Relaxed structures: NaI

One point defect at a time was put into NaI: I vacancy; H interstitial; F interstitial. The perfect cell has 32 atoms. Its lattice was held, and the atoms relaxed.

A neutral I vacancy in NaI (Fm-3m), 32-atom cell, relaxed in PBEsol (Quantum ESPRESSO):
{"group": "Im-3m", "cell": {"a": 12.814}, "sites": [["I", "6b", 0, 0, 0.5], ["I", "24h", 0, 0.2491, 0.2491], ["Na", "8c", 0.25, 0.25, 0.25], ["Na", "12d", 0, 0.25, 0.5], ["Na", "12e", 0, 0, 0.2482]]}

A neutral H interstitial in NaI (Fm-3m), 32-atom cell, spin-polarized, relaxed in PBEsol (Quantum ESPRESSO):
{"group": "I-43m", "cell": {"a": 12.814}, "sites": [["H", "2a", 0, 0, 0], ["I", "8c", 0.1294, 0.1294, 0.1294], ["I", "24g", 0.124, 0.124, 0.627], ["Na", "8c", 0.1211, 0.1211, 0.8789], ["Na", "24g", 0.1217, 0.3741, 0.6259]]}

A neutral F interstitial in NaI (Fm-3m), 32-atom cell, spin-polarized, relaxed in PBEsol (Quantum ESPRESSO):
{"group": "I-43m", "cell": {"a": 12.814}, "sites": [["F", "2a", 0, 0, 0], ["I", "8c", 0.1473, 0.1473, 0.1473], ["I", "24g", 0.1191, 0.1191, 0.6339], ["Na", "8c", 0.1012, 0.1012, 0.8988], ["Na", "24g", 0.112, 0.37, 0.63]]}
